Relaxed structures: Co2NiSi6

Films of Co2NiSi6 with (11-20) faces were cut to different thicknesses. Each has the bulk's composition, and bare surfaces. Indices refer to the conventional cell of the ordered crystal (P-3m1). On the cubic axes of the simpler crystal in which Co and Ni aren't told apart, (11-20) is of the type {110}. The in-plane lattice was held at the bulk's, and all atoms relaxed.

Co2NiSi6 (P-3m1), relaxed in r2SCAN+rVV10:
{"group": "P-3m1", "cell": {"a": 3.754, "c": 9.249}, "sites": [["Co", "2d", "1/3", "2/3", 0.3322], ["Ni", "1a", 0, 0, 0], ["Si", "2c", 0, 0, 0.2546], ["Si", "2d", "1/3", "2/3", 0.0877], ["Si", "2d", "1/3", "2/3", 0.5811]]}

The (11-20) surface of Co2NiSi6 (P-3m1), 3.8 Å film, relaxed in r2SCAN:
18
Lattice="9.2639 0 0 0 6.5123 0 0 0 14.8791" pbc="T T F"
Co 6.187 1.101 6.434
Ni 0 3.256 6.399
Co 3.077 5.412 6.434
Si 8.519 1.017 6.571
Si 3.851 1.11 6.582
Si 2.381 3.204 6.582
Si 6.883 3.309 6.582
Si 5.412 5.403 6.582
Si 0.745 5.496 6.571
Si 6.883 0.053 8.297
Si 5.412 2.146 8.297
Si 0.745 2.239 8.308
Si 8.519 4.273 8.308
Si 3.851 4.366 8.297
Si 2.381 6.46 8.297
Co 3.077 2.155 8.445
Co 6.187 4.357 8.445
Ni 0 0 8.48

The (11-20) surface of Co2NiSi6 (P-3m1), 3.8 Å film, relaxed in r2SCAN+rVV10:
18
Lattice="9.2492 0 0 0 6.5021 0 0 0 14.8791" pbc="T T F"
Co 6.177 1.099 6.433
Ni 0 3.251 6.399
Co 3.072 5.403 6.433
Si 8.506 1.015 6.569
Si 3.845 1.109 6.58
Si 2.377 3.198 6.58
Si 6.872 3.304 6.58
Si 5.405 5.393 6.58
Si 0.743 5.487 6.569
Si 6.872 0.053 8.299
Si 5.405 2.142 8.299
Si 0.743 2.236 8.31
Si 8.506 4.266 8.31
Si 3.845 4.36 8.299
Si 2.377 6.449 8.299
Co 3.072 2.152 8.446
Co 6.177 4.35 8.446
Ni 0 0 8.48

The (11-20) surface of Co2NiSi6 (P-3m1), 5.6 Å film, relaxed in r2SCAN:
27
Lattice="9.2639 0 0 0 6.5123 0 0 0 16.7581" pbc="T T F"
Si 8.49 1.046 6.473
Co 6.179 1.085 6.519
Ni 0 3.256 6.527
Co 3.085 5.427 6.519
Si 0.774 5.466 6.473
Si 3.894 1.074 6.565
Si 6.934 3.227 6.55
Si 2.33 3.285 6.55
Si 5.369 5.439 6.565
Ni 0 0 8.379
Si 6.925 0.034 8.379
Si 0.772 2.155 8.379
Co 3.06 2.174 8.379
Si 5.393 2.161 8.379
Co 6.204 4.338 8.379
Si 3.87 4.351 8.379
Si 8.492 4.357 8.379
Si 2.339 6.478 8.379
Si 3.894 1.074 10.194
Co 6.179 1.085 10.239
Si 6.934 3.227 10.208
Ni 0 3.256 10.231
Si 2.33 3.285 10.208
Co 3.085 5.427 10.239
Si 5.369 5.439 10.194
Si 8.49 1.046 10.285
Si 0.774 5.466 10.285

The (11-20) surface of Co2NiSi6 (P-3m1), 5.6 Å film, relaxed in r2SCAN+rVV10:
27
Lattice="9.2492 0 0 0 6.5021 0 0 0 16.7581" pbc="T T F"
Si 8.48 1.04 6.47
Co 6.17 1.085 6.517
Si 6.918 3.231 6.544
Ni 0 3.251 6.524
Si 2.331 3.271 6.544
Co 3.079 5.417 6.517
Si 0.769 5.462 6.47
Si 3.885 1.077 6.56
Si 5.365 5.425 6.56
Ni 0 0 8.379
Si 6.914 0.035 8.379
Si 0.77 2.154 8.379
Co 3.055 2.169 8.379
Si 5.387 2.157 8.379
Si 3.863 4.345 8.379
Co 6.194 4.333 8.379
Si 8.479 4.348 8.379
Si 2.336 6.467 8.379
Si 3.885 1.077 10.198
Co 6.17 1.085 10.242
Si 6.918 3.231 10.214
Ni 0 3.251 10.234
Si 2.331 3.271 10.214
Co 3.079 5.417 10.242
Si 5.365 5.425 10.198
Si 8.48 1.04 10.288
Si 0.769 5.462 10.288

The (11-20) surface of Co2NiSi6 (P-3m1), 7.5 Å film, relaxed in r2SCAN:
36
Lattice="9.2639 0 0 0 6.5123 0 0 0 18.6372" pbc="T T F"
Ni 0 3.256 6.432
Si 8.529 0.996 6.487
Si 3.862 1.11 6.519
Co 6.186 1.096 6.467
Si 2.396 3.206 6.501
Si 6.868 3.307 6.501
Co 3.078 5.417 6.467
Si 5.402 5.402 6.519
Si 0.735 5.516 6.487
Si 6.904 0.035 8.323
Si 0.793 2.171 8.288
Si 5.397 2.168 8.337
Si 3.866 4.345 8.337
Si 8.471 4.341 8.288
Si 2.36 6.477 8.323
Co 3.072 2.157 8.428
Co 6.192 4.356 8.428
Ni 0 0 8.489
Ni 0 3.256 10.148
Co 6.192 1.1 10.209
Co 3.072 5.413 10.209
Si 3.866 1.088 10.3
Si 8.471 1.085 10.349
Si 2.36 3.221 10.314
Si 6.904 3.291 10.314
Si 0.793 5.428 10.349
Si 5.397 5.424 10.3
Si 6.868 0.051 12.136
Si 5.402 2.146 12.118
Si 3.862 4.366 12.118
Si 2.396 6.462 12.136
Ni 0 0 12.205
Co 3.078 2.16 12.17
Si 0.735 2.26 12.15
Si 8.529 4.252 12.15
Co 6.186 4.352 12.17

The (11-20) surface of Co2NiSi6 (P-3m1), 7.5 Å film, relaxed in r2SCAN+rVV10:
36
Lattice="9.2492 0 0 0 6.5021 0 0 0 18.6372" pbc="T T F"
Ni 0 3.251 6.435
Si 8.515 0.995 6.487
Si 3.854 1.11 6.52
Co 6.176 1.094 6.469
Si 2.391 3.2 6.501
Si 6.858 3.302 6.501
Co 3.073 5.408 6.469
Si 5.395 5.392 6.52
Si 0.734 5.507 6.487
Si 6.893 0.034 8.324
Si 0.791 2.169 8.292
Si 5.388 2.163 8.339
Si 3.861 4.339 8.339
Si 8.458 4.334 8.292
Si 2.356 6.468 8.324
Co 3.066 2.155 8.43
Co 6.183 4.347 8.43
Ni 0 0 8.487
Co 6.183 1.096 10.207
Ni 0 3.251 10.15
Co 3.066 5.406 10.207
Si 3.861 1.088 10.298
Si 8.458 1.082 10.346
Si 2.356 3.217 10.313
Si 6.893 3.285 10.313
Si 0.791 5.42 10.346
Si 5.388 5.414 10.298
Si 6.858 0.051 12.136
Si 5.395 2.141 12.117
Si 3.854 4.361 12.117
Si 2.391 6.451 12.136
Ni 0 0 12.202
Co 3.073 2.157 12.168
Si 0.734 2.256 12.15
Si 8.515 4.246 12.15
Co 6.176 4.345 12.168
